PbSnGeTe4 (R3m)

The starting structure is that of GeBi2Te4 (R-3m), with Bi replaced by equal parts of Pb and Sn in one ordered arrangement.

Method
We optimised the atoms and lattice with plane-wave rev-vdW-DF2 in VASP, keeping the symmetry.

Computing times, on virtual CPUs of a shared server
Method | k-points | One run
rev-vdW-DF2 (VASP) | 11×11×11 | 2.7 min on 8 CPUs
One run is the wall time to compute the 7-atom cell from scratch, at fixed geometry with those k-points, plus any analysis of its bands, orbitals and charges, which differs between methods.

The density of states is a broadened average over interpolated bands, and can be 20% or more from the value at the Fermi level itself. The k-mesh alone can make changes of about 3% in the density of states, so its trend here is hardly resolved.

Structure
data_PbSnGeTe4
_symmetry_space_group_name_H-M 'R3m'
_symmetry_Int_Tables_number 160
_cell_length_a 4.293
_cell_length_b 4.293
_cell_length_c 41.01
_cell_angle_alpha 90
_cell_angle_beta 90
_cell_angle_gamma 120
loop_
_atom_site_label
_atom_site_fract_x
_atom_site_fract_y
_atom_site_fract_z
Ge1 0 0 0.9994
Sn1 0 0 0.5753
Te1 0 0 0.1379
Te2 0 0 0.8675
Te3 0 0 0.2886
Te4 0 0 0.7033
Pb1 0 0 0.428

Properties
Formation energy (eV/atom): rev-vdW-DF2 gives −0.168
Volume per atom (Å³): rev-vdW-DF2 gives 31.17
Density of states at E_F (states/eV per atom): rev-vdW-DF2 gives 0.56

It has no band gap in rev-vdW-DF2, and the states at the Fermi level are mainly Te p.